Relaxed structures: Cu3Al

In Cu3Al, one Cu atom in 24 (site 1 of 2) was replaced by Ga or Ge. All runs used one cell of 32 atoms, in which the atoms and the lattice relaxed.

Cu3Al (Pmmn), relaxed in HISS:
{"group": "Pmmn", "origin": 2, "cell": {"a": 4.235, "b": 5.334, "c": 4.392}, "sites": [["Al", "2b", 0.25, 0.75, 0.8175], ["Cu", "2a", 0.25, 0.25, 0.8184], ["Cu", "4e", 0.25, 0.0006, 0.3193]]}

Cu3Al (Pmmn), relaxed in HSE06:
{"group": "Pmmn", "origin": 2, "cell": {"a": 4.247, "b": 5.33, "c": 4.409}, "sites": [["Al", "2b", 0.25, 0.75, 0.8193], ["Cu", "2a", 0.25, 0.25, 0.82], ["Cu", "4e", 0.25, 0.0007, 0.3211]]}

Ga substituting for Cu (site 1 of 2) in Cu3Al (Pmmn), 1 in 24, relaxed in r2SCAN:
{"group": "Imm2", "cell": {"a": 8.383, "b": 10.388, "c": 8.94}, "sites": [["Al", "4c", 0.244, 0, 0.838], ["Al", "4c", 0.2494, 0, 0.3328], ["Al", "4d", 0, 0.243, 0.1668], ["Al", "4d", 0, 0.2504, 0.6658], ["Cu", "2a", 0, 0, 0.1643], ["Cu", "2a", 0, 0, 0.6648], ["Cu", "2b", 0, 0.5, 0.667], ["Cu", "4d", 0, 0.1244, 0.4174], ["Cu", "4d", 0, 0.1254, 0.9168], ["Cu", "4d", 0, 0.3731, 0.9155], ["Cu", "4d", 0, 0.3765, 0.4154], ["Cu", "8e", 0.2488, 0.3744, 0.5829], ["Cu", "8e", 0.2497, 0.1263, 0.5843], ["Cu", "8e", 0.2499, 0.2495, 0.335], ["Ga", "2b", 0, 0.5, 0.1576]]}

Ga substituting for Cu (site 1 of 2) in Cu3Al (Pmmn), 1 in 24, relaxed in PBEsol:
{"group": "Imm2", "cell": {"a": 8.359, "b": 10.355, "c": 8.924}, "sites": [["Al", "4c", 0.2437, 0, 0.8379], ["Al", "4c", 0.2495, 0, 0.3326], ["Al", "4d", 0, 0.2427, 0.1673], ["Al", "4d", 0, 0.2503, 0.6661], ["Cu", "2a", 0, 0, 0.1644], ["Cu", "2a", 0, 0, 0.6647], ["Cu", "2b", 0, 0.5, 0.6666], ["Cu", "4d", 0, 0.1243, 0.4178], ["Cu", "4d", 0, 0.1253, 0.9173], ["Cu", "4d", 0, 0.373, 0.9154], ["Cu", "4d", 0, 0.3766, 0.4155], ["Cu", "8e", 0.2487, 0.3744, 0.5828], ["Cu", "8e", 0.2497, 0.1265, 0.584], ["Cu", "8e", 0.2498, 0.2497, 0.3352], ["Ga", "2b", 0, 0.5, 0.1568]]}

Ga substituting for Cu (site 1 of 2) in Cu3Al (Pmmn), 1 in 24, relaxed in HISS:
{"group": "Imm2", "cell": {"a": 8.464, "b": 10.566, "c": 8.938}, "sites": [["Al", "4c", 0.2446, 0, 0.8407], ["Al", "4c", 0.2489, 0, 0.3357], ["Al", "4d", 0, 0.2431, 0.1634], ["Al", "4d", 0, 0.251, 0.6628], ["Cu", "2a", 0, 0, 0.1618], ["Cu", "2a", 0, 0, 0.6627], ["Cu", "2b", 0, 0.5, 0.6667], ["Cu", "4d", 0, 0.1248, 0.4146], ["Cu", "4d", 0, 0.1255, 0.913], ["Cu", "4d", 0, 0.3735, 0.9147], ["Cu", "4d", 0, 0.3769, 0.4131], ["Cu", "8e", 0.2491, 0.3743, 0.5849], ["Cu", "8e", 0.2498, 0.3742, 0.0875], ["Cu", "8e", 0.2498, 0.2488, 0.3366], ["Ga", "2b", 0, 0.5, 0.1571]]}

Ga substituting for Cu (site 1 of 2) in Cu3Al (Pmmn), 1 in 24, relaxed in HSE06:
{"group": "Imm2", "cell": {"a": 8.479, "b": 10.548, "c": 8.999}, "sites": [["Al", "4c", 0.2443, 0, 0.8397], ["Al", "4c", 0.2492, 0, 0.3344], ["Al", "4d", 0, 0.2428, 0.1649], ["Al", "4d", 0, 0.2507, 0.6641], ["Cu", "2a", 0, 0, 0.1635], ["Cu", "2a", 0, 0, 0.6643], ["Cu", "2b", 0, 0.5, 0.6674], ["Cu", "4d", 0, 0.1246, 0.4161], ["Cu", "4d", 0, 0.1254, 0.9149], ["Cu", "4d", 0, 0.3732, 0.9151], ["Cu", "4d", 0, 0.3768, 0.4142], ["Cu", "8e", 0.2489, 0.3743, 0.5839], ["Cu", "8e", 0.2499, 0.2491, 0.3354], ["Cu", "8e", 0.2499, 0.1261, 0.586], ["Ga", "2b", 0, 0.5, 0.1574]]}

Ge substituting for Cu (site 1 of 2) in Cu3Al (Pmmn), 1 in 24, relaxed in r2SCAN:
{"group": "Imm2", "cell": {"a": 8.384, "b": 10.394, "c": 8.955}, "sites": [["Al", "4c", 0.2428, 0, 0.8387], ["Al", "4c", 0.2487, 0, 0.3317], ["Al", "4d", 0, 0.2416, 0.1677], ["Al", "4d", 0, 0.2503, 0.666], ["Cu", "2a", 0, 0, 0.1642], ["Cu", "2a", 0, 0, 0.6653], ["Cu", "2b", 0, 0.5, 0.6671], ["Cu", "4d", 0, 0.1241, 0.4177], ["Cu", "4d", 0, 0.1258, 0.9175], ["Cu", "4d", 0, 0.3728, 0.9147], ["Cu", "4d", 0, 0.3761, 0.4164], ["Cu", "8e", 0.2486, 0.3741, 0.5823], ["Cu", "8e", 0.2493, 0.1265, 0.5841], ["Cu", "8e", 0.25, 0.2493, 0.3349], ["Ge", "2b", 0, 0.5, 0.1576]]}

Ge substituting for Cu (site 1 of 2) in Cu3Al (Pmmn), 1 in 24, relaxed in PBEsol:
{"group": "Imm2", "cell": {"a": 8.358, "b": 10.364, "c": 8.939}, "sites": [["Al", "4c", 0.2425, 0, 0.8386], ["Al", "4c", 0.2489, 0, 0.3317], ["Al", "4d", 0, 0.2413, 0.1682], ["Al", "4d", 0, 0.2501, 0.6662], ["Cu", "2a", 0, 0, 0.1644], ["Cu", "2a", 0, 0, 0.6652], ["Cu", "2b", 0, 0.5, 0.6667], ["Cu", "4d", 0, 0.124, 0.4181], ["Cu", "4d", 0, 0.1257, 0.918], ["Cu", "4d", 0, 0.3725, 0.9144], ["Cu", "4d", 0, 0.3763, 0.4163], ["Cu", "8e", 0.2484, 0.3741, 0.5823], ["Cu", "8e", 0.2494, 0.1268, 0.5838], ["Cu", "8e", 0.2498, 0.2496, 0.335], ["Ge", "2b", 0, 0.5, 0.1561]]}

Ge substituting for Cu (site 1 of 2) in Cu3Al (Pmmn), 1 in 24, relaxed in HISS:
{"group": "Imm2", "cell": {"a": 8.453, "b": 10.51, "c": 9.002}, "sites": [["Al", "4c", 0.2437, 0, 0.8395], ["Al", "4c", 0.2484, 0, 0.3326], ["Al", "4d", 0, 0.2416, 0.166], ["Al", "4d", 0, 0.251, 0.6645], ["Cu", "2a", 0, 0, 0.1638], ["Cu", "2a", 0, 0, 0.665], ["Cu", "2b", 0, 0.5, 0.6682], ["Cu", "4d", 0, 0.1244, 0.4168], ["Cu", "4d", 0, 0.1258, 0.9154], ["Cu", "4d", 0, 0.3734, 0.9157], ["Cu", "4d", 0, 0.3766, 0.4152], ["Cu", "8e", 0.2488, 0.3739, 0.5824], ["Cu", "8e", 0.2497, 0.2519, 0.8349], ["Cu", "8e", 0.25, 0.126, 0.5859], ["Ge", "2b", 0, 0.5, 0.1594]]}

Ge substituting for Cu (site 1 of 2) in Cu3Al (Pmmn), 1 in 24, relaxed in HSE06:
{"group": "Imm2", "cell": {"a": 8.473, "b": 10.528, "c": 9.034}, "sites": [["Al", "4c", 0.2434, 0, 0.8394], ["Al", "4c", 0.2486, 0, 0.3325], ["Al", "4d", 0, 0.2414, 0.1665], ["Al", "4d", 0, 0.2508, 0.6649], ["Cu", "2a", 0, 0, 0.1644], ["Cu", "2a", 0, 0, 0.6654], ["Cu", "2b", 0, 0.5, 0.6681], ["Cu", "4d", 0, 0.1243, 0.4172], ["Cu", "4d", 0, 0.1258, 0.9161], ["Cu", "4d", 0, 0.3732, 0.9152], ["Cu", "4d", 0, 0.3764, 0.4155], ["Cu", "8e", 0.2487, 0.374, 0.5824], ["Cu", "8e", 0.2497, 0.1263, 0.5853], ["Cu", "8e", 0.2499, 0.2515, 0.8346], ["Ge", "2b", 0, 0.5, 0.1588]]}
